Relaxed structures: MgNi2AuN

In MgNi2AuN, one Mg atom in 6 was replaced by Co, Cd or Sn. All runs used one cell of 30 atoms, in which the atoms and the lattice relaxed.

MgNi2AuN (started in P4/mmm), relaxed in PBEsol:
{"group": "P2/m", "cell": {"a": 3.781, "b": 3.782, "c": 4.148, "beta": 90.02}, "sites": [["Au", "1e", 0.5, 0.5, 0], ["Mg", "1a", 0, 0, 0], ["N", "1c", 0, 0, 0.5], ["Ni", "1f", 0, 0.5, 0.5], ["Ni", "1g", 0.5, 0, 0.5]]}

MgNi2AuN (P4/mmm), relaxed in HSE06:
{"group": "P4/mmm", "cell": {"a": 3.844, "c": 4.071}, "sites": [["Au", "1c", 0.5, 0.5, 0], ["Mg", "1a", 0, 0, 0], ["N", "1b", 0, 0, 0.5], ["Ni", "2e", 0, 0.5, 0.5]]}

Co substituting for Mg in MgNi2AuN (P4/mmm), 1 in 6, spin-polarized, relaxed in r2SCAN:
{"group": "C2/m", "cell": {"a": 11.158, "b": 7.621, "c": 9.01, "beta": 111.84}, "sites": [["Au", "4h", 0, 0.2454, 0.5], ["Au", "8j", 0.1665, 0.2472, 0.165], ["Co", "2a", 0, 0, 0], ["Mg", "2b", 0, 0.5, 0], ["Mg", "4i", 0.1638, 0.5, 0.663], ["Mg", "4i", 0.168, 0, 0.6757], ["N", "4i", 0.076, 0, 0.8455], ["N", "4i", 0.0832, 0.5, 0.8325], ["N", "4i", 0.2488, 0, 0.5024], ["Ni", "4f", 0.25, 0.25, 0.5], ["Ni", "4i", 0.0844, 0.5, 0.333], ["Ni", "4i", 0.0847, 0, 0.3315], ["Ni", "4i", 0.2485, 0, 0.0018], ["Ni", "8j", 0.0817, 0.2493, 0.8359]]}

Co substituting for Mg in MgNi2AuN (P4/mmm), 1 in 6, spin-polarized, relaxed in PBEsol:
{"group": "C2/m", "cell": {"a": 11.124, "b": 7.556, "c": 9.002, "beta": 112.42}, "sites": [["Au", "4h", 0, 0.2436, 0.5], ["Au", "8j", 0.1658, 0.2456, 0.1638], ["Co", "2a", 0, 0, 0], ["Mg", "2b", 0, 0.5, 0], ["Mg", "4i", 0.1637, 0.5, 0.6632], ["Mg", "4i", 0.1687, 0, 0.6781], ["N", "4i", 0.075, 0, 0.85], ["N", "4i", 0.0826, 0.5, 0.8323], ["N", "4i", 0.2491, 0, 0.503], ["Ni", "4f", 0.25, 0.25, 0.5], ["Ni", "4i", 0.0841, 0, 0.3312], ["Ni", "4i", 0.0845, 0.5, 0.3331], ["Ni", "4i", 0.248, 0, 0.0025], ["Ni", "8j", 0.0814, 0.2485, 0.8352]]}

Cd substituting for Mg in MgNi2AuN (P4/mmm), 1 in 6, relaxed in r2SCAN:
{"group": "C2/m", "cell": {"a": 11.333, "b": 7.624, "c": 9.216, "beta": 113.25}, "sites": [["Au", "4h", 0, 0.2525, 0.5], ["Au", "8j", 0.1682, 0.2544, 0.1704], ["Cd", "2a", 0, 0, 0], ["Mg", "2b", 0, 0.5, 0], ["Mg", "4i", 0.1674, 0.5, 0.6692], ["Mg", "4i", 0.1676, 0, 0.6589], ["N", "4i", 0.0833, 0.5, 0.8341], ["N", "4i", 0.0877, 0, 0.8242], ["N", "4i", 0.2487, 0.5, 0.5036], ["Ni", "4f", 0.25, 0.25, 0.5], ["Ni", "4i", 0.0814, 0, 0.3356], ["Ni", "4i", 0.0829, 0.5, 0.3341], ["Ni", "4i", 0.2479, 0.5, 0.0053], ["Ni", "8j", 0.0857, 0.2497, 0.8286]]}

Cd substituting for Mg in MgNi2AuN (P4/mmm), 1 in 6, relaxed in PBEsol:
{"group": "C2/m", "cell": {"a": 11.304, "b": 7.568, "c": 9.214, "beta": 113.74}, "sites": [["Au", "4h", 0, 0.2525, 0.5], ["Au", "8j", 0.168, 0.2541, 0.1701], ["Cd", "2a", 0, 0, 0], ["Mg", "2b", 0, 0.5, 0], ["Mg", "4i", 0.1672, 0, 0.6594], ["Mg", "4i", 0.1675, 0.5, 0.6692], ["N", "4i", 0.0833, 0.5, 0.834], ["N", "4i", 0.0875, 0, 0.825], ["N", "4i", 0.2488, 0.5, 0.5031], ["Ni", "4f", 0.25, 0.25, 0.5], ["Ni", "4i", 0.0816, 0, 0.3354], ["Ni", "4i", 0.0828, 0.5, 0.3343], ["Ni", "4i", 0.2482, 0.5, 0.0045], ["Ni", "8j", 0.0856, 0.2498, 0.8298]]}

Cd substituting for Mg in MgNi2AuN (P4/mmm), 1 in 6, relaxed in HSE06:
{"group": "C2/m", "cell": {"a": 11.268, "b": 7.693, "c": 9.104, "beta": 111.95}, "sites": [["Au", "4h", 0, 0.252, 0.5], ["Au", "8j", 0.1685, 0.2546, 0.1704], ["Cd", "2a", 0, 0, 0], ["Mg", "2b", 0, 0.5, 0], ["Mg", "4i", 0.167, 0.5, 0.669], ["Mg", "4i", 0.1674, 0, 0.6592], ["N", "4i", 0.0834, 0.5, 0.8343], ["N", "4i", 0.0868, 0, 0.8262], ["N", "4i", 0.2488, 0.5, 0.5036], ["Ni", "4f", 0.25, 0.25, 0.5], ["Ni", "4i", 0.0813, 0, 0.3355], ["Ni", "4i", 0.0832, 0.5, 0.3333], ["Ni", "4i", 0.2481, 0.5, 0.0052], ["Ni", "8j", 0.0858, 0.2497, 0.8286]]}

Sn substituting for Mg in MgNi2AuN (P4/mmm), 1 in 6, relaxed in r2SCAN:
{"group": "C2/m", "cell": {"a": 11.386, "b": 7.625, "c": 9.272, "beta": 113.54}, "sites": [["Au", "4h", 0, 0.2499, 0.5], ["Au", "8j", 0.1646, 0.2495, 0.1694], ["Mg", "2b", 0, 0.5, 0], ["Mg", "4i", 0.1659, 0.5, 0.6657], ["Mg", "4i", 0.1702, 0, 0.6619], ["N", "4i", 0.0834, 0.5, 0.8335], ["N", "4i", 0.0891, 0, 0.8243], ["N", "4i", 0.2488, 0.5, 0.5029], ["Ni", "4f", 0.25, 0.25, 0.5], ["Ni", "4i", 0.0806, 0, 0.3411], ["Ni", "4i", 0.0841, 0.5, 0.3311], ["Ni", "4i", 0.2419, 0.5, 0.0105], ["Ni", "8j", 0.0899, 0.2525, 0.8205], ["Sn", "2a", 0, 0, 0]]}

Sn substituting for Mg in MgNi2AuN (P4/mmm), 1 in 6, relaxed in PBEsol:
{"group": "C2/m", "cell": {"a": 11.363, "b": 7.565, "c": 9.299, "beta": 114.18}, "sites": [["Au", "4h", 0, 0.2507, 0.5], ["Au", "8j", 0.1642, 0.2503, 0.1706], ["Mg", "2b", 0, 0.5, 0], ["Mg", "4i", 0.1668, 0.5, 0.6665], ["Mg", "4i", 0.1697, 0, 0.6611], ["N", "4i", 0.0838, 0.5, 0.8334], ["N", "4i", 0.0894, 0, 0.8241], ["N", "4i", 0.2488, 0.5, 0.5029], ["Ni", "4f", 0.25, 0.25, 0.5], ["Ni", "4i", 0.0802, 0, 0.3415], ["Ni", "4i", 0.0835, 0.5, 0.3317], ["Ni", "4i", 0.2419, 0.5, 0.0108], ["Ni", "8j", 0.0903, 0.2524, 0.8217], ["Sn", "2a", 0, 0, 0]]}

Sn substituting for Mg in MgNi2AuN (P4/mmm), 1 in 6, relaxed in HSE06:
{"group": "C2/m", "cell": {"a": 11.281, "b": 7.703, "c": 9.112, "beta": 111.84}, "sites": [["Au", "4h", 0, 0.2486, 0.5], ["Au", "8j", 0.1651, 0.2486, 0.168], ["Mg", "2b", 0, 0.5, 0], ["Mg", "4i", 0.1646, 0.5, 0.6652], ["Mg", "4i", 0.1699, 0, 0.6634], ["N", "4i", 0.083, 0.5, 0.8337], ["N", "4i", 0.0868, 0, 0.827], ["N", "4i", 0.2487, 0.5, 0.5022], ["Ni", "4f", 0.25, 0.25, 0.5], ["Ni", "4i", 0.082, 0, 0.3383], ["Ni", "4i", 0.0844, 0.5, 0.3311], ["Ni", "4i", 0.2452, 0.5, 0.0061], ["Ni", "8j", 0.0872, 0.2516, 0.8248], ["Sn", "2a", 0, 0, 0]]}
